Monoclinic La3YIn4O12 from first principles

This crystal was built from LaInO3 (Pnma) by replacing 25% of the La by Y in an ordered pattern.

The DFT code relaxed the cell in r2SCAN, with the DFT code's soft PAW datasets, plane waves to 500 eV, Gaussian smearing of 0.02 eV. A copy was also relaxed with the hybrid HSE06 and PBEsol.

Computing times, on virtual CPUs of a shared Intel Xeon server
Method | k-points | One run
r2SCAN | 4×3×4 | 3.2 min on 2 CPUs
PBEsol | 4×3×4 | 2.7 min on 1 CPU
DD-r2SCANH | 2×2×2 | 5.3 min on 1 CPU
HSE06 | 3×2×3 | 4.5 min on 2 CPUs
One run is the wall time to compute the 20-atom cell from scratch, at fixed geometry with those k-points, plus any analysis of its bands, orbitals and charges, which differs between methods. One run of DD-r2SCANH leaves out the run for its permittivity. Semilocal runs correct the energies, forces and stresses of HSE06 for a coarse k-mesh, and a single run's time leaves them out.

The HSE06 k-mesh is coarse, which can put its gap about 0.05 eV off.

data_La3YIn4O12
_symmetry_space_group_name_H-M 'Pm'
_symmetry_Int_Tables_number 6
_cell_length_a 5.67
_cell_length_b 8.217
_cell_length_c 5.923
_cell_angle_alpha 90
_cell_angle_beta 90.06
_cell_angle_gamma 90
loop_
_atom_site_label
_atom_site_fract_x
_atom_site_fract_y
_atom_site_fract_z
O1 0.3856 0 0.4336
O2 0.6115 0.5 0.5472
O3 0.8893 0.5 0.0414
O4 0.145 0 0.9528
O5 0.303 0.3117 0.2011
O6 0.6867 0.1802 0.8129
O7 0.7969 0.1826 0.2949
O8 0.1874 0.3055 0.693
In1 0.0027 0.2453 0.0003
In2 0.4996 0.2466 0.5038
Y1 0.5248 0 0.0646
La1 0.4853 0.5 0.9507
La2 0.0184 0.5 0.4424
La3 0.9875 0 0.5553

At 0 K, r2SCAN finds no imaginary vibration at the zone centre. Its r2SCAN energy of mixing from LaInO3 and YInO3 in the Pnma structure is +6 meV/atom.

Band gap (eV): r2SCAN gives 3.45, HSE06 gives 4.30, PBEsol gives 2.82
Formation energy (eV/atom): r2SCAN gives −2.799, HSE06 gives −2.600, PBEsol gives −2.574
Volume per atom (Å³): r2SCAN gives 13.80, HSE06 gives 13.72, PBEsol gives 13.65
Mean static permittivity: r2SCAN gives 24.2, PBEsol gives 25.9

In r2SCAN the gap is direct; the valence edge is mainly O p.